Relaxed structures: TaNbMo2Co12

Biaxial strain was applied to TaNbMo2Co12 in the (0001) plane. Positive strain is tensile. The atoms and the rest of the lattice relaxed, so that the only stress is the imposed one.

TaNbMo2Co12 (P-6m2), -0.5% biaxial strain in the (0001) plane, spin-polarized, relaxed in PBE (VASP):
{"group": "P-6m2", "cell": {"a": 5.106, "c": 8.26}, "sites": [["Co", "3j", 0.1621, 0.3241, 0], ["Co", "3k", 0.1621, 0.3243, 0.5], ["Co", "6n", 0.3164, 0.1582, 0.2498], ["Mo", "2h", "1/3", "2/3", 0.2498], ["Nb", "1e", "2/3", "1/3", 0], ["Ta", "1f", "2/3", "1/3", 0.5]]}

TaNbMo2Co12 (P-6m2), +0.5% biaxial strain in the (0001) plane, spin-polarized, relaxed in PBE (VASP):
{"group": "P-6m2", "cell": {"a": 5.158, "c": 8.209}, "sites": [["Co", "3j", 0.1621, 0.3242, 0], ["Co", "3k", 0.1622, 0.3244, 0.5], ["Co", "6n", 0.3157, 0.1579, 0.2498], ["Mo", "2h", "1/3", "2/3", 0.2498], ["Nb", "1e", "2/3", "1/3", 0], ["Ta", "1f", "2/3", "1/3", 0.5]]}

TaNbMo2Co12 (P-6m2), +1% biaxial strain in the (0001) plane, spin-polarized, relaxed in PBE (VASP):
{"group": "P-6m2", "cell": {"a": 5.183, "c": 8.183}, "sites": [["Co", "3j", 0.1621, 0.3242, 0], ["Co", "3k", 0.1622, 0.3245, 0.5], ["Co", "6n", 0.3154, 0.1577, 0.2498], ["Mo", "2h", "1/3", "2/3", 0.2498], ["Nb", "1e", "2/3", "1/3", 0], ["Ta", "1f", "2/3", "1/3", 0.5]]}

TaNbMo2Co12 (P-6m2), +1% biaxial strain in the (0001) plane, other dimensions held, spin-polarized, relaxed in PBE (VASP):
{"group": "P-6m2", "cell": {"a": 5.183, "c": 8.235}, "sites": [["Co", "3j", 0.1622, 0.3243, 0], ["Co", "3k", 0.1623, 0.3246, 0.5], ["Co", "6n", 0.3157, 0.1579, 0.2498], ["Mo", "2h", "1/3", "2/3", 0.2498], ["Nb", "1e", "2/3", "1/3", 0], ["Ta", "1f", "2/3", "1/3", 0.5]]}
